Relaxed structures from a DFT study of interstitial H in ZnSe (F-43m)

They can include metastable forms and reference structures, such as a clean host or a free molecule. Learned potentials proposed many of the starting structures, and made any amorphous part.

A periodic cell (HSe64Zn64, charge +1), relaxed in r2SCAN:
129
Lattice="-11.333 0 11.333 0 11.333 11.333 -11.333 11.333 0" pbc="T T T"
Zn -2.84 0.007 2.833
Zn -5.667 2.84 2.829
Zn -0.032 2.833 2.835
Zn -8.496 5.668 2.828
Zn -11.327 8.496 2.832
Zn -8.501 11.306 2.834
Se -4.247 4.251 4.246
Se -7.082 7.086 4.246
Se -9.923 9.91 4.255
Se -12.758 12.743 4.256
Zn -5.657 5.679 5.646
Zn -2.841 2.836 5.662
Zn -0.015 5.685 5.682
Zn -14.169 8.501 5.671
Zn -8.5 8.497 5.659
Zn -11.338 11.332 5.67
Zn -5.651 11.323 5.678
Zn -8.502 14.166 5.699
Se -7.081 4.253 7.057
Se -9.919 7.085 7.081
Se -4.245 7.089 7.078
Se -12.753 9.914 7.086
Se -7.095 9.928 7.071
Se -15.584 12.748 7.083
Se -9.924 12.743 7.092
Se -12.74 15.572 7.073
Zn -5.694 2.83 8.457
Zn -8.507 5.645 8.454
Zn -14.169 5.666 8.502
Zn -2.786 5.678 8.452
Zn -17.002 8.499 8.502
Zn -11.338 8.501 8.501
Zn -5.657 8.552 8.45
Zn -14.168 11.332 8.501
Zn -8.5 11.341 8.506
Zn -11.329 14.169 8.507
Se -9.925 4.261 9.903
Se -12.753 7.084 9.915
Se -7.112 7.125 9.871
Se -15.581 9.914 9.915
Se -9.918 9.915 9.916
Se -4.244 9.922 9.91
Se -18.405 12.741 9.905
Se -12.75 12.748 9.917
Se -7.082 12.753 9.913
Se -15.542 15.555 9.875
Se -9.913 15.584 9.914
Se -12.745 18.421 9.912
Zn -5.248 6.087 10.911
Zn -8.606 2.73 11.24
Zn -16.999 5.67 11.332
Zn -11.353 5.669 11.332
Zn -14.169 8.499 11.335
Zn -2.784 8.552 11.324
Zn -16.999 11.315 11.332
Zn -11.333 11.336 11.337
Zn -0.011 11.324 11.317
Zn -5.657 11.355 11.324
Zn -8.496 14.173 11.333
Zn -11.315 17.011 11.323
Zn -8.506 8.543 11.358
Zn -14.126 14.162 11.359
H -17.794 16.245 12.144
Se -12.754 4.252 12.747
Se -15.582 7.083 12.749
Se -9.922 7.09 12.74
Se -18.414 9.912 12.748
Se -12.749 9.914 12.746
Se -7.08 9.94 12.747
Se -15.571 12.74 12.741
Se -9.914 12.751 12.745
Se -4.246 12.753 12.749
Se -12.725 15.585 12.747
Se -7.081 15.584 12.748
Se -9.913 18.419 12.749
Se -21.274 12.725 12.767
Se -15.539 18.456 12.777
Se -12.737 21.262 12.761
Se -18.635 15.36 12.974
Zn -14.168 5.674 14.165
Zn -16.994 8.5 14.164
Zn -11.341 8.514 14.171
Zn -5.693 8.542 14.171
Zn -14.15 11.323 14.172
Zn -8.508 11.349 14.173
Zn -11.32 14.16 14.173
Zn -14.123 16.977 14.172
Zn -8.612 5.751 14.281
Zn -16.907 14.061 14.276
Se -12.748 7.086 15.581
Se -15.58 9.917 15.581
Se -9.914 9.916 15.582
Se -18.433 12.723 15.61
Se -12.746 12.748 15.583
Se -7.078 12.751 15.58
Se -21.281 15.563 15.616
Se -15.569 15.593 15.594
Se -9.915 15.587 15.58
Se -18.405 18.423 15.591
Se -12.748 18.418 15.585
Se -15.583 21.248 15.584
Zn -14.158 8.51 16.993
Zn -8.505 8.514 17.009
Zn -11.331 11.333 16.998
Zn -5.67 11.336 16.998
Zn -14.15 14.16 17.01
Zn -8.508 14.16 16.984
Zn -16.999 17.001 17.021
Zn -11.333 16.998 16.998
Se -12.747 9.918 18.414
Se -9.915 12.748 18.413
Se -15.58 12.75 18.416
Se -18.414 15.584 18.422
Se -12.749 15.586 18.416
Se -21.247 18.419 18.416
Se -15.581 18.417 18.419
Se -18.411 21.248 18.416
Zn -11.327 8.51 19.825
Zn -14.157 11.341 19.824
Zn -8.506 11.324 19.817
Zn -16.994 14.169 19.835
Zn -11.342 14.161 19.817
Zn -19.832 17.007 19.835
Se -12.747 12.751 21.247
Se -15.582 15.583 21.249
Se -18.415 18.416 21.249
Se -21.248 21.25 21.247
Zn -14.168 14.17 22.661
Zn -19.832 19.833 22.66

A periodic cell (HSe27Zn27, charge +1), relaxed in r2SCAN:
55
Lattice="-8.4998 0 8.4998 0 8.4998 8.4998 -8.4998 8.4998 0" pbc="T T T"
Zn -2.991 5.575 2.733
Zn -0.017 2.816 2.827
Zn -5.713 8.469 2.802
Se -7.1 7.069 4.236
Se -9.921 9.899 4.241
Se -4.277 4.212 4.256
Zn -8.493 2.861 5.631
Zn -5.709 5.651 5.631
Zn -8.508 8.496 5.655
Zn -11.334 11.309 5.653
Zn -5.664 11.316 5.656
Zn -8.415 14.069 5.792
Zn -3.165 8.819 5.98
Se -7.091 4.239 7.081
Se -4.259 7.026 7.082
Se -9.92 7.07 7.068
Se -12.757 9.906 7.073
Se -7.075 9.891 7.067
Se -9.931 12.71 7.094
Zn -5.668 2.829 8.483
Zn -8.514 5.668 8.478
Zn -11.334 8.494 8.463
Zn -5.671 8.489 8.491
Zn -8.488 11.311 8.489
Zn -2.841 11.322 8.489
Zn -11.311 14.149 8.524
Zn -5.671 14.131 8.483
Zn -8.494 16.965 8.523
Se -9.931 4.221 9.891
Se -12.777 7.084 9.875
Se -7.068 7.071 9.892
Se -15.592 9.914 9.902
Se -9.932 9.908 9.891
Se -4.248 9.893 9.9
Se -12.759 12.736 9.908
Se -7.086 12.726 9.904
Se -9.919 15.567 9.921
Zn -8.419 8.6 11.242
Zn -2.841 8.495 11.33
Zn -5.672 11.316 11.307
Zn -11.308 11.36 11.306
Zn -14.16 14.162 11.332
Zn -8.5 14.151 11.316
H -8.972 5.999 11.758
Se -9.786 6.911 12.603
Se -12.763 9.905 12.685
Se -15.572 12.714 12.743
Se -9.921 12.746 12.74
Se -12.751 15.568 12.741
Se -7.072 9.912 12.755
Zn -11.339 14.167 14.156
Zn -14.152 16.991 14.152
Se -9.873 9.907 15.583
Se -12.746 12.722 15.563
Se -15.565 15.579 15.59

A periodic cell (HSe27Zn27, charge +1), relaxed in r2SCAN:
55
Lattice="-8.4998 0 8.4998 0 8.4998 8.4998 -8.4998 8.4998 0" pbc="T T T"
Zn -5.675 2.836 2.84
Zn -11.294 8.51 2.817
Zn -5.694 8.465 2.838
Zn -8.492 11.315 2.839
Zn -2.836 5.644 2.865
Se -4.258 4.222 4.266
Se -7.1 7.037 4.255
Se -9.908 9.899 4.269
Zn -8.383 8.59 5.618
Zn -5.662 5.659 5.681
Zn -2.832 8.47 5.664
Zn -11.338 11.323 5.674
Zn -5.659 11.288 5.659
Zn -8.506 14.125 5.664
H -10.155 6.241 6.304
Se -7.09 4.228 7.088
Se -4.247 7.055 7.088
Se -12.781 9.892 7.07
Se -7.033 9.917 7.118
Se -9.924 12.715 7.087
Se -9.704 7.234 7.286
Zn -11.285 2.814 8.522
Zn -5.689 2.819 8.505
Zn -5.611 8.502 8.512
Zn -8.516 11.322 8.493
Zn -11.341 14.146 8.496
Zn -5.726 14.159 8.501
Zn -8.505 16.99 8.501
Zn -8.366 5.609 8.634
Zn -11.489 8.524 8.571
Se -9.9 4.237 9.939
Se -12.783 7.011 9.934
Se -9.91 9.841 9.89
Se -15.59 9.882 9.921
Se -4.227 9.921 9.94
Se -12.747 12.707 9.914
Se -7.107 12.713 9.925
Se -9.93 15.558 9.906
Se -7.02 7.095 9.966
Zn -11.344 11.247 11.281
Zn -14.159 14.127 11.331
Zn -8.521 14.169 11.305
Zn -8.504 8.474 11.363
Se -12.751 9.862 12.739
Se -9.918 12.667 12.704
Se -12.775 15.613 12.73
Se -9.913 7.044 12.759
Se -7.101 9.908 12.751
Se -15.564 12.715 12.76
Zn -11.746 13.771 13.776
Zn -5.727 8.497 14.187
Zn -8.51 11.303 14.199
Se -9.925 9.878 15.585
Se -12.767 12.698 15.624
Se -15.61 15.549 15.58

A periodic cell (HSe27Zn27, charge +1), relaxed in r2SCAN:
55
Lattice="-8.4998 0 8.4998 0 8.4998 8.4998 -8.4998 8.4998 0" pbc="T T T"
Zn -5.654 5.651 0.019
Zn -0.081 2.709 2.752
Zn -5.643 2.833 2.833
Zn -8.476 5.663 2.833
Zn -2.831 5.653 2.838
Zn -11.29 8.503 2.832
Zn -5.657 8.473 2.842
Se -4.232 4.233 4.255
Se -7.067 7.061 4.259
Se -9.918 9.876 4.283
Zn -5.673 0.034 5.679
Zn -8.486 2.82 5.674
Zn -11.293 5.62 5.68
Zn -5.643 5.664 5.665
Zn -8.493 8.453 5.674
Zn -11.343 11.327 5.674
Zn -0.067 5.743 5.765
Zn -5.568 11.206 5.776
Se -7.066 4.237 7.072
Se -9.915 7.053 7.1
Se -4.229 7.067 7.087
Se -12.733 9.9 7.102
Se -7.098 9.872 7.11
Se -9.907 12.71 7.099
Zn -5.68 2.826 8.476
Zn -8.497 5.621 8.476
Zn -16.985 8.491 8.494
Zn -11.328 8.486 8.515
Zn -5.644 8.506 8.485
Zn -8.49 11.325 8.537
Zn -2.817 11.308 8.506
Zn -11.284 14.167 8.472
Se -9.908 4.228 9.922
Se -12.737 7.061 9.925
Se -7.111 7.094 9.892
Se -15.553 9.885 9.911
Se -9.917 9.902 9.929
Se -4.234 9.887 9.927
Se -12.699 12.709 9.886
Se -7.066 12.73 9.926
Se -9.891 15.566 9.917
Zn -5.247 6.075 10.927
Zn -8.499 8.53 11.364
Zn -11.296 11.327 11.371
H -14.872 13.276 12.094
Se -9.898 7.062 12.741
Se -12.723 9.883 12.75
Se -7.062 9.914 12.749
Se -9.883 12.734 12.757
Se -12.704 15.593 12.794
Se -15.773 12.499 12.966
Zn -11.305 8.486 14.171
Se -9.898 9.896 15.586
Se -12.73 12.726 15.6
Se -15.544 15.57 15.592

A periodic cell (HSe27Zn27, charge +1), relaxed in HSE06:
55
Lattice="-8.4998 0 8.4998 0 8.4998 8.4998 -8.4998 8.4998 0" pbc="T T T"
Zn -0.02 0.018 0.002
Zn -5.687 5.686 0.02
Zn -2.825 0.043 2.833
Zn -0.129 2.749 2.752
Zn -5.676 2.861 2.833
Zn -8.505 5.694 2.832
Zn -2.867 5.683 2.842
Zn -5.688 8.509 2.84
Se -4.267 4.261 4.257
Se -7.095 7.094 4.256
Se -9.95 9.911 4.288
Zn -5.714 0.044 5.682
Zn -8.514 2.846 5.675
Zn -2.886 2.847 5.678
Zn -11.304 5.659 5.682
Zn -5.674 5.693 5.664
Zn -8.511 8.492 5.672
Zn -5.579 11.283 5.745
Zn -0.136 5.755 5.784
Se -7.093 4.265 7.073
Se -9.929 7.096 7.101
Se -4.263 7.099 7.089
Se -12.774 9.916 7.102
Se -7.118 9.936 7.082
Se -9.96 12.727 7.118
Zn -5.714 2.847 8.479
Zn -8.518 5.654 8.476
Zn -2.829 5.693 8.485
Zn -11.356 8.512 8.516
Zn -5.677 8.555 8.467
Zn -2.847 11.341 8.5
Zn -8.512 11.35 8.536
Se -9.945 4.271 9.914
Se -12.77 7.094 9.927
Se -7.124 7.125 9.887
Se -15.595 9.922 9.919
Se -9.93 9.916 9.928
Se -4.265 9.926 9.921
Se -12.73 12.724 9.894
Se -7.095 12.762 9.926
Se -9.933 15.596 9.923
Zn -5.253 6.095 10.931
Zn -8.516 8.543 11.37
Zn -11.307 11.347 11.365
H -15.132 13.507 12.084
Se -9.939 7.096 12.747
Se -12.753 9.923 12.741
Se -7.091 9.941 12.753
Se -9.908 12.764 12.755
Se -12.724 15.625 12.8
Se -15.829 12.552 12.961
Zn -11.345 8.522 14.173
Se -9.928 9.926 15.587
Se -12.752 12.777 15.6
Se -15.595 15.591 15.594

A periodic cell (HSe27Zn27, net moment 1 μB), relaxed in HSE06:
55
Lattice="-8.4998 0 8.4998 0 8.4998 8.4998 -8.4998 8.4998 0" pbc="T T T"
Zn -2.831 2.833 0.005
Zn -5.677 5.669 0.013
Zn -2.806 0.04 2.807
Zn -5.668 2.833 2.834
Zn -0.001 2.834 2.834
Zn -8.489 5.669 2.825
Zn -2.834 5.661 2.835
Zn -5.666 8.498 2.836
Se -4.25 4.238 4.252
Se -7.081 7.07 4.251
Se -9.904 9.91 4.263
Zn -5.695 0.04 5.696
Zn -8.497 2.833 5.671
Zn -2.834 2.833 5.668
Zn -5.667 5.661 5.668
Zn -0.01 5.668 5.678
Zn -8.515 8.469 5.677
Zn -2.834 8.497 5.668
Zn -5.677 11.315 5.679
Se -7.084 4.241 7.088
Se -9.94 7.033 7.062
Se -4.248 7.07 7.085
Se -12.739 9.91 7.098
Se -7.084 9.88 7.086
Se -9.91 12.729 7.092
Zn -8.5 0.008 8.502
Zn -5.669 2.834 8.5
Zn -8.503 5.671 8.499
Zn -2.824 5.668 8.492
Zn -11.325 8.469 8.487
Zn -5.677 8.47 8.514
Zn -8.501 11.305 8.502
Se -9.914 4.241 9.918
Se -7.063 7.035 9.939
Se -12.751 7.071 9.922
Se -15.58 9.913 9.921
Se -9.915 9.88 9.918
Se -4.261 9.909 9.908
Se -12.731 12.733 9.901
Se -7.089 12.73 9.913
Se -9.912 15.579 9.916
Zn -8.487 8.47 11.325
Zn -11.322 11.315 11.325
Zn -14.124 14.126 11.377
Se -7.094 9.909 12.742
Se -9.894 12.732 12.736
Se -9.916 7.07 12.754
Se -12.748 9.903 12.753
Se -15.6 12.734 12.769
H -12.739 13.179 12.762
Se -12.751 15.655 12.751
Zn -11.383 14.12 14.12
Se -9.917 9.912 15.584
Se -12.767 12.732 15.608
Se -15.585 15.579 15.589

A periodic cell (HSe27Zn27, charge -1), relaxed in HSE06:
55
Lattice="-8.4998 0 8.4998 0 8.4998 8.4998 -8.4998 8.4998 0" pbc="T T T"
Zn -5.682 5.707 0.032
Zn -2.799 0.093 2.816
Zn -5.664 2.845 2.837
Zn -8.472 5.707 2.822
Se -4.243 4.253 4.259
Se -7.078 7.105 4.26
Se -9.882 9.927 4.277
Zn -5.686 0.093 5.703
Zn -8.488 2.869 5.674
Zn -5.668 5.68 5.672
Zn -0.032 5.699 5.687
Zn -8.569 8.431 5.744
Zn -11.327 11.337 5.675
Zn -5.704 11.323 5.699
Se -10.012 6.941 6.99
Se -7.089 4.278 7.098
Se -4.251 7.105 7.083
Se -7.096 9.845 7.114
Se -12.724 9.927 7.12
Se -9.901 12.742 7.099
Zn -11.258 8.431 8.434
Zn -8.498 0.038 8.502
Zn -11.327 2.867 8.514
Zn -5.665 2.863 8.484
Zn -2.812 5.699 8.468
Zn -8.497 5.796 8.505
Zn -8.492 11.299 8.509
Zn -5.712 8.439 8.578
Se -12.676 12.723 9.83
Se -9.905 4.277 9.912
Se -12.742 7.105 9.924
Se -9.887 9.845 9.906
Se -15.578 9.943 9.924
Se -4.258 9.934 9.899
Se -7.087 12.752 9.917
Se -9.911 15.61 9.915
Se -6.968 6.943 10.034
Zn -8.518 2.863 11.337
Zn -11.33 5.68 11.333
Zn -8.423 8.44 11.29
Zn -14.159 8.524 11.343
Zn -11.303 11.323 11.298
Zn -13.846 13.902 11.653
Se -7.102 9.935 12.745
Se -9.836 12.72 12.681
H -12.804 12.877 12.699
Se -9.918 7.104 12.751
Se -12.751 9.93 12.751
Se -15.67 12.723 12.823
Se -12.742 15.808 12.76
Zn -11.768 13.79 13.738
Zn -11.343 8.528 14.158
Se -9.92 9.941 15.581
Se -15.586 15.61 15.589
Se -12.823 12.719 15.669

A periodic cell (HSe27Zn27, net moment 1 μB), relaxed in HSE06:
55
Lattice="-8.4998 0 8.4998 0 8.4998 8.4998 -8.4998 8.4998 0" pbc="T T T"
Zn -5.693 5.694 0.006
Zn -2.844 0.031 2.821
Zn -0.111 2.777 2.825
Zn -5.677 2.868 2.83
Zn -8.515 5.707 2.827
Zn -2.856 5.695 2.842
Se -4.266 4.27 4.258
Se -7.099 7.108 4.254
Se -9.978 9.886 4.283
Zn -5.688 0.037 5.658
Zn -2.868 2.849 5.679
Zn -8.512 2.873 5.666
Zn -5.674 5.708 5.668
Zn -0.1 5.742 5.748
Zn -8.531 8.502 5.685
Zn -5.678 11.277 5.762
Se -7.092 4.28 7.081
Se -9.947 7.08 7.103
Se -4.251 7.121 7.073
Se -12.778 9.923 7.097
Se -7.126 9.882 7.138
Se -9.952 12.742 7.107
Zn -8.501 0.054 8.5
Zn -11.348 2.874 8.498
Zn -5.676 2.879 8.494
Zn -8.507 5.686 8.506
Zn -2.807 5.716 8.461
Zn -11.357 8.518 8.51
Zn -5.667 8.526 8.504
Zn -8.527 11.348 8.52
Se -12.678 12.77 9.831
Se -9.935 4.271 9.928
Se -12.778 7.102 9.93
Se -7.108 7.137 9.891
Se -9.942 9.923 9.934
Se -4.26 9.945 9.915
Se -15.592 9.963 9.926
Se -7.104 12.769 9.92
Se -9.917 15.622 9.906
Zn -5.461 5.864 11.123
Zn -14.19 8.538 11.341
Zn -8.505 8.536 11.341
Zn -11.342 11.38 11.33
H -14.819 13.251 12.028
Se -9.938 7.117 12.749
Se -7.096 9.949 12.75
Se -12.774 9.964 12.746
Se -9.926 12.78 12.747
Se -12.728 15.646 12.762
Se -15.937 12.461 13.084
Zn -11.351 8.556 14.153
Zn -11.354 14.187 14.159
Se -9.928 9.952 15.581
Se -12.777 12.771 15.585
Se -15.596 15.615 15.587

A periodic cell (HSe27Zn27, charge +1), relaxed in DD-RSH-CAM:
55
Lattice="-8.4998 0 8.4998 0 8.4998 8.4998 -8.4998 8.4998 0" pbc="T T T"
Zn -0.02 0.016 0.003
Zn -5.687 5.685 0.02
Zn -2.824 0.044 2.841
Zn -0.127 2.75 2.75
Zn -5.675 2.86 2.832
Zn -8.506 5.694 2.831
Zn -2.867 5.683 2.842
Zn -5.687 8.508 2.84
Se -4.267 4.262 4.256
Se -7.095 7.094 4.255
Se -9.946 9.916 4.293
Zn -5.714 0.045 5.683
Zn -8.514 2.845 5.675
Zn -2.888 2.846 5.678
Zn -11.302 5.658 5.684
Zn -5.673 5.693 5.665
Zn -8.51 8.49 5.673
Zn -2.846 8.519 5.674
Zn -5.574 11.284 5.744
Zn -0.134 5.756 5.783
Se -7.093 4.266 7.072
Se -9.93 7.098 7.102
Se -4.265 7.099 7.094
Se -12.774 9.915 7.103
Se -7.121 9.944 7.076
Se -9.956 12.723 7.114
Zn -5.713 2.845 8.476
Zn -8.518 5.653 8.475
Zn -2.828 5.685 8.484
Zn -11.356 8.511 8.517
Zn -5.686 8.556 8.466
Zn -8.512 11.349 8.538
Zn -2.848 11.34 8.501
Se -9.946 4.274 9.914
Se -12.77 7.095 9.927
Se -7.129 7.123 9.889
Se -15.593 9.923 9.918
Se -9.93 9.915 9.927
Se -4.266 9.922 9.922
Se -12.732 12.716 9.895
Se -7.095 12.764 9.926
Se -9.938 15.596 9.924
Zn -5.248 6.097 10.928
Zn -8.516 8.543 11.37
Zn -11.305 11.345 11.364
H -15.144 13.514 12.083
Se -9.939 7.097 12.745
Se -12.752 9.923 12.738
Se -7.091 9.943 12.752
Se -9.907 12.766 12.754
Se -12.725 15.624 12.808
Se -15.824 12.555 12.957
Se -9.929 9.927 15.587
Se -12.751 12.78 15.601
Se -15.594 15.592 15.594

A periodic cell (HSe27Zn27, net moment 1 μB), relaxed in DD-RSH-CAM:
55
Lattice="-8.4998 0 8.4998 0 8.4998 8.4998 -8.4998 8.4998 0" pbc="T T T"
Zn 0 0.002 0.002
Zn -5.674 5.666 0.012
Zn -2.823 0.008 2.825
Zn -8.491 5.666 2.828
Zn -2.837 5.659 2.838
Zn -5.665 8.5 2.837
Zn -8.503 11.327 2.837
Se -4.25 4.234 4.252
Se -7.078 7.073 4.25
Se -9.914 9.906 4.255
Zn -5.678 0.008 5.679
Zn -5.665 5.659 5.665
Zn -8.496 8.493 5.667
Zn -2.836 8.499 5.666
Zn -11.333 11.326 5.668
Zn -8.509 14.164 5.675
Se -7.08 4.239 7.084
Se -9.922 7.07 7.08
Se -4.247 7.072 7.082
Se -12.747 9.906 7.088
Se -7.076 9.912 7.079
Se -9.915 12.733 7.087
Zn -8.501 5.658 8.501
Zn -11.335 8.493 8.506
Zn -5.665 8.492 8.497
Zn -14.165 11.327 8.499
Zn -8.5 11.319 8.501
Zn -2.834 11.326 8.505
Zn -11.326 14.164 8.493
Se -9.918 4.239 9.921
Se -12.752 7.073 9.924
Se -7.077 7.07 9.924
Se -15.581 9.909 9.92
Se -9.923 9.912 9.926
Se -4.252 9.905 9.917
Se -12.747 12.745 9.897
Se -7.085 12.734 9.918
Se -9.912 15.575 9.915
Zn -8.505 8.492 11.336
Zn -11.34 11.345 11.343
Zn -5.668 11.326 11.334
Zn -14.157 14.159 11.344
Se -7.085 9.905 12.75
Se -9.92 7.072 12.755
Se -12.749 9.907 12.753
Se -15.604 12.745 12.755
Se -9.894 12.745 12.751
H -12.746 12.959 12.755
Se -12.749 15.611 12.753
Zn -14.158 11.346 14.162
Zn -8.497 11.326 14.167
Zn -11.344 14.157 14.158
Se -9.917 9.909 15.584
Se -12.751 12.745 15.609
Se -15.586 15.575 15.589

A periodic cell (HSe27Zn27, charge -1), relaxed in DD-RSH-CAM:
55
Lattice="-8.4998 0 8.4998 0 8.4998 8.4998 -8.4998 8.4998 0" pbc="T T T"
Zn -5.683 5.71 0.035
Zn -2.797 0.09 2.814
Zn -5.664 2.844 2.837
Zn -8.469 5.71 2.821
Se -4.243 4.253 4.259
Se -7.076 7.109 4.261
Se -9.88 9.927 4.277
Zn -5.688 0.091 5.705
Zn -8.488 2.868 5.677
Zn -5.668 5.68 5.671
Zn -0.036 5.702 5.689
Zn -8.573 8.424 5.744
Zn -11.326 11.335 5.676
Zn -5.697 11.332 5.691
Se -10.027 6.922 6.974
Se -7.09 4.28 7.098
Se -4.252 7.109 7.082
Se -7.095 9.844 7.109
Se -12.724 9.927 7.122
Se -9.9 12.741 7.1
Zn -11.258 8.425 8.43
Zn -8.498 0.038 8.502
Zn -11.325 2.866 8.514
Zn -5.667 2.862 8.485
Zn -2.811 5.703 8.465
Zn -8.499 5.794 8.503
Zn -8.492 11.295 8.51
Zn -5.713 8.436 8.581
Se -12.677 12.728 9.823
Se -9.904 4.279 9.911
Se -12.742 7.109 9.926
Se -9.892 9.844 9.908
Se -15.579 9.943 9.923
Se -4.258 9.934 9.898
Se -7.087 12.752 9.916
Se -9.911 15.611 9.914
Se -6.961 6.931 10.041
Zn -8.517 2.862 11.335
Zn -11.331 5.68 11.333
Zn -8.42 8.436 11.29
Zn -14.159 8.525 11.343
Zn -11.311 11.332 11.305
Zn -13.85 13.903 11.649
Se -9.92 7.108 12.749
Se -7.104 9.936 12.744
Se -9.829 12.724 12.681
H -12.799 12.866 12.703
Se -12.751 9.928 12.751
Se -15.677 12.728 12.822
Se -12.743 15.806 12.759
Zn -11.75 13.803 13.756
Zn -11.343 8.528 14.158
Se -9.92 9.942 15.581
Se -15.587 15.611 15.589
Se -12.823 12.723 15.676

A periodic cell (HSe27Zn27, net moment 1 μB), relaxed in DD-RSH-CAM:
55
Lattice="-8.4998 0 8.4998 0 8.4998 8.4998 -8.4998 8.4998 0" pbc="T T T"
Zn -5.693 5.694 0.006
Zn -0.114 2.776 2.823
Zn -5.677 2.868 2.83
Zn -8.514 5.707 2.827
Zn -2.856 5.694 2.843
Se -4.264 4.269 4.259
Se -7.1 7.111 4.255
Se -9.982 9.881 4.28
Zn -5.688 0.038 5.658
Zn -2.864 2.848 5.679
Zn -8.513 2.873 5.666
Zn -5.673 5.707 5.667
Zn -0.102 5.749 5.75
Zn -8.532 8.503 5.686
Zn -5.678 11.275 5.764
Se -7.092 4.282 7.079
Se -9.947 7.081 7.103
Se -4.251 7.124 7.071
Se -12.777 9.925 7.096
Se -7.123 9.876 7.143
Se -9.953 12.746 7.109
Zn -8.498 0.056 8.501
Zn -11.348 2.874 8.496
Zn -5.676 2.88 8.493
Zn -8.508 5.684 8.506
Zn -2.807 5.72 8.461
Zn -11.356 8.519 8.51
Zn -5.665 8.519 8.509
Zn -8.526 11.347 8.517
Se -12.676 12.767 9.828
Se -9.936 4.274 9.927
Se -12.778 7.103 9.93
Se -7.112 7.133 9.896
Se -9.942 9.925 9.933
Se -4.259 9.948 9.914
Se -15.59 9.968 9.927
Se -7.105 12.769 9.918
Se -9.915 15.625 9.905
Zn -5.459 5.859 11.123
Zn -14.19 8.537 11.341
Zn -8.506 8.537 11.342
Zn -2.849 8.526 11.319
Zn -11.341 11.38 11.329
H -14.806 13.231 12.024
Se -9.94 7.121 12.747
Se -12.776 9.969 12.743
Se -9.925 12.782 12.747
Se -7.096 9.951 12.75
Se -12.732 15.643 12.766
Se -15.944 12.462 13.09
Zn -11.352 8.559 14.15
Zn -11.353 14.186 14.16
Se -9.928 9.953 15.581
Se -12.777 12.774 15.584
Se -15.594 15.619 15.588

A periodic cell (HSe27Zn27, atomic moments summing to 0.6 μB), relaxed in r2SCAN:
55
Lattice="-8.4998 0 8.4998 0 8.4998 8.4998 -8.4998 8.4998 0" pbc="T T T"
Zn -2.829 2.832 0.005
Zn -5.67 5.684 0.015
Zn -2.83 0.008 2.83
Zn -5.658 2.838 2.833
Zn -0.041 2.802 2.799
Zn -8.496 5.674 2.835
Se -4.244 4.243 4.251
Se -7.075 7.075 4.25
Se -9.916 9.898 4.259
Zn -5.665 0.017 5.679
Zn -8.494 2.841 5.668
Zn -2.829 2.84 5.667
Zn -11.302 5.689 5.684
Zn -5.658 5.672 5.668
Zn -0.049 5.705 5.702
Zn -8.459 8.528 5.678
Zn -2.832 8.501 5.673
Se -7.073 4.242 7.086
Se -9.872 7.084 7.093
Se -4.25 7.079 7.088
Se -12.731 9.904 7.093
Se -7.029 9.942 7.058
Se -9.919 12.735 7.1
Zn -5.663 2.83 8.492
Zn -8.456 5.686 8.521
Zn -2.834 5.675 8.496
Zn -11.297 8.506 8.501
Zn -5.672 8.506 8.501
Zn -0.006 8.504 8.498
Zn -8.461 11.331 8.482
Se -9.915 4.255 9.905
Se -12.736 7.085 9.913
Se -15.584 9.905 9.912
Se -9.874 9.904 9.915
Se -4.245 9.907 9.917
Se -12.729 12.722 9.898
Se -7.077 12.747 9.923
Se -9.918 15.576 9.918
Se -7.023 7.046 9.954
Zn -11.331 5.673 11.334
Zn -14.167 8.496 11.326
Zn -8.459 8.488 11.325
Zn -11.301 11.324 11.32
Zn -14.103 14.098 11.408
Se -9.919 7.093 12.741
Se -12.731 9.885 12.731
Se -7.074 9.912 12.755
Se -15.694 12.744 12.753
H -13.225 12.736 12.759
Se -9.907 12.744 12.752
Se -12.732 15.601 12.775
Zn -14.099 11.417 14.091
Se -9.918 9.911 15.583
Se -12.731 12.767 15.616
Se -15.585 15.579 15.587
